Monoclinic MgP2SnS6 from first principles

The starting structure is that of MnPS3 (C2/m), with Mn replaced by equal parts of Mg and Sn in one ordered arrangement.

How was it computed?
Structure relaxed by r2SCAN+rVV10 in the program VASP. Also run on that structure: the hybrid HSE06@PBE (GPAW). Relaxed separately: rev-vdW-DF2 (VASP).

Computing times, on virtual CPUs of a shared Intel Xeon server
Method | k-points | One run
r2SCAN+rVV10 (VASP) | 5×5×4 | not given
rev-vdW-DF2 (VASP) | 5×5×4 | not given
r2SCAN+rVV10 (VASP, second run) | 5×5×4 | not given
HSE06@PBE (GPAW) | 3×3×2 | 1.7 min on 2 CPUs
One run is the wall time to compute the 10-atom cell from scratch, at fixed geometry with those k-points, plus any analysis of its bands, orbitals and charges, which differs between methods.

The formation energy's elemental references include orthorhombic P and the S8 molecule.

What does the calculation predict?
Property | r2SCAN+rVV10 | HSE06@PBE | rev-vdW-DF2
Band gap (eV) | 1.82 | 2.28 | 1.60
Formation energy (eV/atom) | −0.688 | n/a | −0.645
Volume per atom (Å³) | 22.72 | n/a | 22.74
Harmonic-mean electron mass (m_e) | 0.816 | n/a | 0.884
Harmonic-mean hole mass (m_e) | 0.99 | n/a | 0.95

In r2SCAN+rVV10 the gap is indirect; the valence edge is mainly S p and Sn s; the conduction edge is mainly Sn p and S p.

Where are the atoms?
The crystal is monoclinic (C2). Its primitive cell in POSCAR format:
MgP2SnS6
1.0
3.1599 -5.49 0.0114
3.1599 5.49 0.0114
-2.0556 0 6.5421
Mg P S Sn
1 2 6 1
Direct
0.3325 0.6675 0
0.0544 0.054 0.1695
0.946 0.9456 0.8305
0.3677 0.0418 0.2581
0.9582 0.6323 0.7419
0.2058 0.2463 0.7464
0.7537 0.7942 0.2536
0.5924 0.8778 0.7438
0.1222 0.4076 0.2562
0.667 0.333 0

Mg has 6 S at 2.62 to 2.63 Å; Sn has 6 S at 2.91 to 2.93 Å.